Relaxed structures: FePtSi2

Films of FePtSi2 with (001) faces were cut to different thicknesses. Each has the bulk's composition, and bare surfaces. Indices refer to the conventional cell of the ordered crystal (P21). The in-plane lattice was held at the bulk's, and all atoms relaxed.

The (001) surface of FePtSi2 (P21), 4.7 Å film, relaxed in PBE (GPAW) (doubtful):
8
Lattice="4.6207 0 0 0 4.6882 0 0 0 16.8985" pbc="T T F"
Pt 0.397 4.225 7.007
Si 2.75 0.467 7.066
Si 0.449 1.901 7.527
Fe 2.708 2.784 7.741
Fe 1.76 0.44 9.157
Si 4.019 4.245 9.371
Si 1.718 2.811 9.832
Pt 4.072 1.881 9.892

The (001) surface of FePtSi2 (P21), 9.4 Å film, relaxed in PBE (GPAW) (doubtful):
16
Lattice="4.6207 0 0 0 4.6882 0 0 0 21.6074" pbc="T T F"
Si 1.323 1.845 6.616
Pt 0.596 4.238 6.807
Si 3.377 0.708 7.716
Fe 2.84 2.984 7.989
Si 0.661 3.043 8.856
Fe 1.56 0.571 9.137
Pt 3.862 1.564 10.179
Si 2.848 3.801 10.279
Si 1.468 1.457 11.329
Pt 0.453 3.908 11.428
Fe 2.755 2.915 12.47
Si 3.655 0.699 12.751
Fe 1.476 0.64 13.618
Si 0.938 3.052 13.892
Pt 3.72 1.894 14.8
Si 2.992 4.189 14.991

The (001) surface of FePtSi2 (P21), 14.1 Å film, relaxed in PBE (GPAW) (doubtful):
24
Lattice="4.6207 0 0 0 4.6882 0 0 0 26.3164" pbc="T T F"
Si 1.345 1.848 6.622
Pt 0.604 4.239 6.822
Si 3.413 0.738 7.742
Fe 2.864 3.004 8
Si 0.672 3.025 8.856
Fe 1.556 0.654 9.102
Pt 3.812 1.602 10.254
Si 2.851 3.861 10.264
Pt 0.502 3.954 11.277
Si 1.49 1.531 11.35
Fe 2.8 3.009 12.658
Si 3.616 0.664 12.789
Si 0.547 3.008 13.528
Fe 1.362 0.665 13.658
Pt 3.661 1.61 15.04
Si 2.673 3.875 14.966
Si 1.312 1.517 16.053
Pt 0.351 3.946 16.062
Fe 2.607 2.999 17.214
Si 3.491 0.681 17.46
Fe 1.299 0.66 18.317
Si 0.75 3.082 18.574
Pt 3.559 1.895 19.495
Si 2.818 4.192 19.695
